Relaxed structures: TiMo2Pt

One point defect at a time was put into TiMo2Pt: Ti vacancy; Mo vacancy. The perfect cell has 32 atoms. Its lattice was held, and the atoms relaxed.

TiMo2Pt (P42/mmc), relaxed in PBEsol:
{"group": "P4_2/mmc", "cell": {"a": 4.966, "c": 4.953}, "sites": [["Mo", "4k", 0.2483, 0.5, 0.5], ["Pt", "2c", 0, 0.5, 0], ["Ti", "2e", 0, 0, 0.25]]}

A neutral Ti vacancy in TiMo2Pt (P42/mmc), 32-atom cell, relaxed in r2SCAN:
{"group": "I-4m2", "cell": {"a": 9.985, "c": 9.988}, "sites": [["Mo", "16j", 0.1221, 0.2443, 0.8728], ["Mo", "16j", 0.1242, 0.2488, 0.3795], ["Pt", "8i", 0, 0.2538, 0.1273], ["Pt", "8i", 0, 0.2548, 0.6216], ["Ti", "2a", 0, 0, 0], ["Ti", "2c", 0, 0.5, 0.25], ["Ti", "2d", 0, 0.5, 0.75], ["Ti", "4e", 0, 0, 0.2778], ["Ti", "4f", 0, 0.5, 0.0015]]}

A neutral Ti vacancy in TiMo2Pt (P42/mmc), 32-atom cell, relaxed in PBEsol:
{"group": "I-4m2", "cell": {"a": 9.933, "c": 9.906}, "sites": [["Mo", "16j", 0.1225, 0.2449, 0.8733], ["Mo", "16j", 0.1245, 0.2491, 0.379], ["Pt", "8i", 0, 0.2529, 0.1277], ["Pt", "8i", 0, 0.2543, 0.6217], ["Ti", "2a", 0, 0, 0], ["Ti", "2c", 0, 0.5, 0.25], ["Ti", "2d", 0, 0.5, 0.75], ["Ti", "4e", 0, 0, 0.278], ["Ti", "4f", 0, 0.5, 0.0017]]}

A neutral Mo vacancy in TiMo2Pt (P42/mmc), 32-atom cell, relaxed in r2SCAN:
{"group": "Imm2", "cell": {"a": 9.985, "b": 9.988, "c": 9.985}, "sites": [["Mo", "2a", 0, 0, 0.1116], ["Mo", "2a", 0, 0, 0.3731], ["Mo", "2a", 0, 0, 0.6266], ["Mo", "2b", 0, 0.5, 0.1266], ["Mo", "2b", 0, 0.5, 0.3739], ["Mo", "2b", 0, 0.5, 0.6284], ["Mo", "2b", 0, 0.5, 0.8731], ["Mo", "8e", 0.1252, 0.2495, 0.5], ["Mo", "8e", 0.1253, 0.2484, 0.9979], ["Pt", "4c", 0.2478, 0, 0.998], ["Pt", "4c", 0.248, 0.5, 0.0036], ["Pt", "4d", 0, 0.2457, 0.7539], ["Pt", "4d", 0, 0.2523, 0.2479], ["Ti", "8e", 0.2457, 0.1255, 0.7531], ["Ti", "8e", 0.2469, 0.1248, 0.2505]]}

A neutral Mo vacancy in TiMo2Pt (P42/mmc), 32-atom cell, relaxed in PBEsol:
{"group": "Imm2", "cell": {"a": 9.906, "b": 9.933, "c": 9.933}, "sites": [["Mo", "2a", 0, 0, 0.128], ["Mo", "2a", 0, 0, 0.3734], ["Mo", "2a", 0, 0, 0.6264], ["Mo", "2a", 0, 0, 0.874], ["Mo", "2b", 0, 0.5, 0.1116], ["Mo", "2b", 0, 0.5, 0.3726], ["Mo", "2b", 0, 0.5, 0.627], ["Mo", "8e", 0.2492, 0.3746, 0.998], ["Mo", "8e", 0.2493, 0.3748, 0.4999], ["Pt", "4c", 0.246, 0.5, 0.7538], ["Pt", "4c", 0.2481, 0, 0.7478], ["Pt", "4d", 0, 0.2485, 0.5034], ["Pt", "4d", 0, 0.252, 0.9982], ["Ti", "8e", 0.125, 0.2531, 0.2503], ["Ti", "8e", 0.1253, 0.2541, 0.7535]]}
